Relaxed structures: InSb

Biaxial strain was applied to InSb in the (100) plane. Positive strain is tensile. The atoms and the rest of the lattice relaxed, so that the only stress is the imposed one.

InSb (Immm), unstable to distortion according to a learned potential, relaxed in PBEsol (GPAW):
{"group": "Immm", "cell": {"a": 3.169, "b": 5.565, "c": 5.99}, "sites": [["In", "2b", 0, 0.5, 0.5], ["Sb", "2d", 0, 0.5, 0]]}

InSb (Immm), -0.5% biaxial strain in the (100) plane, relaxed in PBEsol (GPAW):
{"group": "Immm", "cell": {"a": 3.178, "b": 5.537, "c": 5.96}, "sites": [["In", "2b", 0, 0.5, 0.5], ["Sb", "2d", 0, 0.5, 0]]}

InSb (Immm), -1% biaxial strain in the (100) plane, relaxed in PBEsol (GPAW):
{"group": "Immm", "cell": {"a": 3.194, "b": 5.509, "c": 5.93}, "sites": [["In", "2b", 0, 0.5, 0.5], ["Sb", "2d", 0, 0.5, 0]]}

InSb (Immm), -1.5% biaxial strain in the (100) plane, relaxed in PBEsol (GPAW):
{"group": "Immm", "cell": {"a": 3.211, "b": 5.481, "c": 5.9}, "sites": [["In", "2b", 0, 0.5, 0.5], ["Sb", "2d", 0, 0.5, 0]]}

InSb (Immm), -1.5% biaxial strain in the (100) plane, other dimensions held, relaxed in PBEsol (GPAW):
{"group": "Immm", "cell": {"a": 3.169, "b": 5.481, "c": 5.9}, "sites": [["In", "2b", 0, 0.5, 0.5], ["Sb", "2d", 0, 0.5, 0]]}
